Monoclinic ZrPt2NiSi4 from first principles

The starting structure is that of PtSi (Pnma), with 1/4 of the Pt replaced by Ni and 1/4 of the Pt replaced by Zr in one ordered arrangement.

PBEsol: plane-wave DFT (VASP), gave the structure
PET-OMat-S: machine-learned potential, relaxed for itself

Computing times, on virtual CPUs of a shared server
Method | k-points | Work | Runs | Total CPU time
PBEsol (VASP) | 7×10×6 | 6 cells of 8 atoms, relaxed, some with phonons | 123 | 12 h
r2SCAN (VASP) | 7×10×6 | 6 cells of 8 atoms, fixed geometry | 12 | 2.1 h
PET-OMat-S | n/a | 6 cells of 8 atoms, relaxed, some with phonons and elastic constants | 130 | 0.8 min
This crystal was computed as one of a series. A total includes any relaxation, mostly from another method's geometry, and further runs for band edges, spin states, other properties or references, whose cells and meshes can differ.

The properties listed below are for a state with no moment on Ni. The density of states is a broadened average over interpolated bands, and can be 20% or more from the value at the Fermi level itself. The k-mesh alone can make changes of about 3% in the density of states, so its trend here is hardly resolved.

The crystal is monoclinic (Pm). Its primitive cell in fractional coordinates:
a, b, c = 5.638, 3.573, 6.042 Å; α, β, γ = 90°, 90.4°, 90°
Si 0.6748 0 0.1096
Si 0.3528 0.5 0.9309
Si 0.1557 0 0.3981
Si 0.8252 0.5 0.5447
Ni 0.0016 0.5 0.179
Zr 0.0116 0 0.8233
Pt 0.4984 0 0.7008
Pt 0.4799 0.5 0.3135

Property | Method and value
Formation energy (eV/atom) | PBEsol gives −0.550, PET-OMat-S gives −0.497
Volume per atom (Å³) | PBEsol gives 15.21, PET-OMat-S gives 15.60
Bulk modulus (GPa) | PET-OMat-S gives 142
Density of states at E_F (states/eV per atom) | PBEsol gives 0.53
Highest phonon at Γ (cm⁻¹) | PBEsol gives 409, PET-OMat-S gives 389

It has no band gap in PBEsol, and the states at the Fermi level are mainly Zr d, Pt d and Ni d.

At 0 K, PBEsol finds no imaginary vibration at the zone centre.